Relaxed structures: NbPO5

Biaxial strain was applied to NbPO5 in the (001) plane. Positive strain is tensile. The atoms and the rest of the lattice relaxed, so that the only stress is the imposed one.

NbPO5 (P4/nmm), -1% biaxial strain in the (001) plane, relaxed in PBE (VASP):
{"group": "P4/nmm", "origin": 2, "cell": {"a": 6.416, "c": 4.251}, "sites": [["Nb", "2c", 0.25, 0.25, 0.786], ["O", "2c", 0.25, 0.25, 0.1991], ["O", "8i", 0.0556, 0.75, 0.289], ["P", "2b", 0.25, 0.75, 0.5]]}

NbPO5 (P4/nmm), -2% biaxial strain in the (001) plane, relaxed in PBE (VASP):
{"group": "P4/nmm", "origin": 2, "cell": {"a": 6.351, "c": 4.324}, "sites": [["Nb", "2c", 0.25, 0.25, 0.7936], ["O", "2c", 0.25, 0.25, 0.1986], ["O", "8i", 0.056, 0.75, 0.2892], ["P", "2b", 0.25, 0.75, 0.5]]}

NbPO5 (P4/nmm), -3% biaxial strain in the (001) plane, relaxed in PBE (VASP):
{"group": "P4/nmm", "origin": 2, "cell": {"a": 6.286, "c": 4.411}, "sites": [["Nb", "2c", 0.25, 0.25, 0.8006], ["O", "2c", 0.25, 0.25, 0.1966], ["O", "8i", 0.0563, 0.75, 0.2903], ["P", "2b", 0.25, 0.75, 0.5]]}

NbPO5 (P4/nmm), -3% biaxial strain in the (001) plane, other dimensions held, relaxed in PBE (VASP):
{"group": "P4/nmm", "origin": 2, "cell": {"a": 6.286, "c": 4.193}, "sites": [["Nb", "2c", 0.25, 0.25, 0.8027], ["O", "2c", 0.25, 0.25, 0.2231], ["O", "8i", 0.0567, 0.75, 0.28], ["P", "2b", 0.25, 0.75, 0.5]]}
